Crystal record: CaZn2S2Se (P3m1)

CaZn2S2Se was built from MgZn2S2Se (P3m1; itself made from ZnS by substitution) by replacing Mg by Ca.

Method
The geometry is from PBEsol (VASP, 450 eV cutoff) under symmetry constraints. Single-point runs followed with the hybrid HSE06@PBE (GPAW) and mBJ (VASP). Values from the machine-learned potential PET-OMat-S+D3(BJ) follow a separate relaxation.

Computing times, on virtual CPUs of a shared server
Method | k-points | One run
PBEsol (VASP) | 8×8×3 | not given
mBJ (VASP) | 8×8×3 | not given
HSE06@PBE (GPAW) | 5×5×2 | 69 s on 2 CPUs
PET-OMat-S+D3(BJ) | n/a | under 1 s on 1 CPU
One run is the wall time to compute the 6-atom cell from scratch, at fixed geometry with those k-points, plus any analysis of its bands, orbitals and charges, which differs between methods.

A machine-learned potential finds that this structure, once disturbed, distorts and gains at least 56 meV per atom. The formation energy's elemental references include the S8 molecule.

Properties
Property | Method and value
Band gap (eV) | PBEsol gives 1.57, HSE06@PBE gives 2.64, mBJ gives 3.28
Formation energy (eV/atom) | PBEsol gives −1.047, PET-OMat-S+D3(BJ) gives −1.099
Volume per atom (Å³) | PBEsol gives 23.60, PET-OMat-S+D3(BJ) gives 23.80
Mean static permittivity | PBEsol gives 9.3
Harmonic-mean electron mass (m_e) | PBEsol gives 0.164, mBJ gives 0.279
Harmonic-mean hole mass (m_e) | PBEsol gives 0.46, mBJ gives 0.62
Long-wavelength refractive index | PBEsol gives 2.39

In PBEsol the gap is nearly direct; the valence edge is mainly Se p.

Stability
At 0 K, PBEsol finds it unstable against strain.

Structure
The crystal is trigonal (P3m1). Its primitive cell in POSCAR format:
CaZn2S2Se
1.0
4.0038 0 0
-2.0019 3.4674 0
0 0 10.1993
Ca S Zn Se
1 2 2 1
Direct
0.3333 0.6667 0.3371
0 0 0.7466
0.6667 0.3333 0.454
0 0 0.9734
0.6667 0.3333 0.6814
0.3333 0.6667 0.0575

Ca has 3 S at 2.60 and 1 Se at 2.85 Å.